Crystal record: MgZn4S3Te2 (Imm2)

This crystal was derived from CdZn4S3Te2 (Imm2; itself made from ZnS by substitution) by replacing Cd by Mg.

How was it computed?
Our DFT code relaxed the cell in HSE06, with our DFT code's soft PAW datasets, plane waves to 420 eV, Gaussian smearing of 0.02 eV, and energies, forces and stresses corrected to twice the k-points along each axis by r2SCAN's change. A copy was also relaxed with r2SCAN (our DFT code) and the machine-learned potential PET-OMat-S+D3(BJ).

Computing times, on virtual CPUs of a shared AMD EPYC server
Method | k-points | One run
HSE06 (our DFT code) | 4×4×4 | 78 s on 2 CPUs
r2SCAN (our DFT code) | 6×6×6 | 1.8 min on 1 CPU
TPSS (VASP) | 6×6×6 | not given
TASK (VASP) | 6×6×6 | not given
DD-r2SCANH (our DFT code) | 4×4×4 | 44 s on 4 CPUs
PET-OMat-S+D3(BJ) | n/a | under 1 s on 1 CPU
One run is the wall time to compute the 10-atom cell from scratch, at fixed geometry with those k-points, plus any analysis of its bands, orbitals and charges, which differs between methods. One run of DD-r2SCANH (our DFT code) leaves out the run for its permittivity. Semilocal runs correct the energies, forces and stresses of HSE06 (our DFT code) for a coarse k-mesh, and a single run's time leaves them out.

Spin-orbit coupling is left out of the properties listed below, though the crystal holds Te. The formation energy's elemental references include the S8 molecule. The HSE06 k-mesh is coarse, which can put its gap about 0.05 eV off.

What does the calculation predict?
Property | Method and value
Band gap (eV) | HSE06 gives 1.94, r2SCAN gives 1.50
Formation energy (eV/atom) | HSE06 gives −0.869, r2SCAN gives −0.871, PET-OMat-S+D3(BJ) gives −0.725
Volume per atom (Å³) | HSE06 gives 23.99, r2SCAN gives 23.66, PET-OMat-S+D3(BJ) gives 23.40
Bulk modulus (GPa) | PET-OMat-S+D3(BJ) gives 59

In HSE06 the gap is indirect. PBEsol in our DFT code disagrees on the band gap, giving 0.92 eV.

What is known of its stability?
At 0 K, HSE06 finds no imaginary vibration at the zone centre.

Where are the atoms?
data_MgZn4S3Te2
_symmetry_space_group_name_H-M 'Imm2'
_symmetry_Int_Tables_number 44
_cell_length_a 4.07
_cell_length_b 4.098
_cell_length_c 28.767
_cell_angle_alpha 90
_cell_angle_beta 90
_cell_angle_gamma 90
loop_
_atom_site_label
_atom_site_fract_x
_atom_site_fract_y
_atom_site_fract_z
S1 0 0.5 0.3449
S2 0.5 0 0.2579
S3 0.5 0 0.0463
Zn1 0 0 0.0015
Zn2 0 0 0.3883
Zn3 0 0 0.8009
Zn4 0 0 0.2135
Mg1 0 0 0.594
Te1 0 0.5 0.1574
Te2 0.5 0 0.4453